Relaxed structures: Ni4AuCuSn2

In Ni4AuCuSn2, every Ni atom was replaced by Pd, Ag or Pt. Each began in the structure of Ni4AuCuSn2, and the atoms and the lattice relaxed within its symmetry.

Ni4AuCuSn2 (Amm2), relaxed in r2SCAN (GPAW):
{"group": "Amm2", "cell": {"a": 4.327, "b": 5.675, "c": 9.024}, "sites": [["Au", "2b", 0.5, 0, 0.1388], ["Cu", "2a", 0, 0, 0.8625], ["Ni", "4d", 0, 0.2355, 0.5932], ["Ni", "4e", 0.5, 0.2455, 0.4026], ["Sn", "2a", 0, 0, 0.3461], ["Sn", "2b", 0.5, 0, 0.6611]]}

Ni4AuCuSn2 (Amm2), relaxed in LDA (SIESTA) (doubtful: it relaxed to a cell whose proportions differ from the given one's by over 8%):
{"group": "Amm2", "cell": {"a": 4.18, "b": 5.973, "c": 8.56}, "sites": [["Au", "2b", 0.5, 0, 0.1181], ["Cu", "2a", 0, 0, 0.8788], ["Ni", "4d", 0, 0.2288, 0.604], ["Ni", "4e", 0.5, 0.2309, 0.3933], ["Sn", "2a", 0, 0, 0.3462], ["Sn", "2b", 0.5, 0, 0.6624]]}

Pd4AuCuSn2 (Amm2), relaxed in r2SCAN (GPAW):
{"group": "Amm2", "cell": {"a": 4.638, "b": 5.837, "c": 9.635}, "sites": [["Au", "2b", 0.5, 0, 0.1476], ["Cu", "2a", 0, 0, 0.8557], ["Pd", "4d", 0, 0.242, 0.5952], ["Pd", "4e", 0.5, 0.2489, 0.9014], ["Sn", "2a", 0, 0, 0.3447], ["Sn", "2b", 0.5, 0, 0.6589]]}

Pd4AuCuSn2 (Amm2), relaxed in LDA (SIESTA):
{"group": "Amm2", "cell": {"a": 4.57, "b": 5.719, "c": 9.515}, "sites": [["Au", "2b", 0.5, 0, 0.1474], ["Cu", "2a", 0, 0, 0.8565], ["Pd", "4d", 0, 0.2441, 0.5933], ["Pd", "4e", 0.5, 0.2481, 0.9029], ["Sn", "2a", 0, 0, 0.3434], ["Sn", "2b", 0.5, 0, 0.6603]]}

Ag4AuCuSn2 (Amm2), relaxed in r2SCAN (GPAW):
{"group": "Amm2", "cell": {"a": 4.699, "b": 5.871, "c": 10.583}, "sites": [["Ag", "4d", 0, 0.2482, 0.0759], ["Ag", "4e", 0.5, 0.2394, 0.9199], ["Au", "2b", 0.5, 0, 0.1673], ["Cu", "2a", 0, 0, 0.8346], ["Sn", "2a", 0, 0, 0.3294], ["Sn", "2b", 0.5, 0, 0.6771]]}

Ag4AuCuSn2 (Amm2), relaxed in LDA (SIESTA):
{"group": "Amm2", "cell": {"a": 4.648, "b": 5.74, "c": 10.314}, "sites": [["Ag", "4d", 0, 0.247, 0.0761], ["Ag", "4e", 0.5, 0.2403, 0.9197], ["Au", "2b", 0.5, 0, 0.1655], ["Cu", "2a", 0, 0, 0.8374], ["Sn", "2a", 0, 0, 0.3302], ["Sn", "2b", 0.5, 0, 0.6754]]}

Pt4AuCuSn2 (Amm2), relaxed in r2SCAN (GPAW):
{"group": "Amm2", "cell": {"a": 4.719, "b": 5.729, "c": 9.792}, "sites": [["Au", "2b", 0.5, 0, 0.1416], ["Cu", "2a", 0, 0, 0.8634], ["Pt", "4d", 0, 0.2432, 0.5993], ["Pt", "4e", 0.5, 0.25, 0.8968], ["Sn", "2a", 0, 0, 0.346], ["Sn", "2b", 0.5, 0, 0.6568]]}

Pt4AuCuSn2 (Amm2), relaxed in LDA (SIESTA):
{"group": "Amm2", "cell": {"a": 4.643, "b": 5.673, "c": 9.698}, "sites": [["Au", "2b", 0.5, 0, 0.145], ["Cu", "2a", 0, 0, 0.8608], ["Pt", "4d", 0, 0.2455, 0.5956], ["Pt", "4e", 0.5, 0.2478, 0.9003], ["Sn", "2a", 0, 0, 0.3433], ["Sn", "2b", 0.5, 0, 0.6591]]}

Ag4AuCuSn2 (Amm2), held on the lattice of Ni4AuCuSn2, relaxed in PBEsol (VASP):
{"group": "Amm2", "cell": {"a": 4.305, "b": 5.628, "c": 8.986}, "sites": [["Ag", "4d", 0, 0.2481, 0.0848], ["Ag", "4e", 0.5, 0.2372, 0.9127], ["Au", "2b", 0.5, 0, 0.1658], ["Cu", "2a", 0, 0, 0.8361], ["Sn", "2a", 0, 0, 0.3388], ["Sn", "2b", 0.5, 0, 0.6644]]}

Ag4AuCuSn2 (Amm2), held on the lattice of Ni4AuCuSn2, relaxed in r2SCAN (GPAW):
{"group": "Amm2", "cell": {"a": 4.327, "b": 5.674, "c": 9.025}, "sites": [["Ag", "4d", 0, 0.2488, 0.0847], ["Ag", "4e", 0.5, 0.2368, 0.9127], ["Au", "2b", 0.5, 0, 0.1663], ["Cu", "2a", 0, 0, 0.8358], ["Sn", "2a", 0, 0, 0.3387], ["Sn", "2b", 0.5, 0, 0.6644]]}

Ag4AuCuSn2 (Amm2), held on the lattice of Ni4AuCuSn2, relaxed in LDA (SIESTA) (doubtful: it relaxed to a cell whose proportions differ from the given one's by over 8%):
{"group": "Amm2", "cell": {"a": 4.18, "b": 5.97, "c": 8.565}, "sites": [["Ag", "4d", 0, 0.2423, 0.0936], ["Ag", "4e", 0.5, 0.2251, 0.9037], ["Au", "2b", 0.5, 0, 0.1636], ["Cu", "2a", 0, 0, 0.8416], ["Sn", "2a", 0, 0, 0.3512], ["Sn", "2b", 0.5, 0, 0.6491]]}
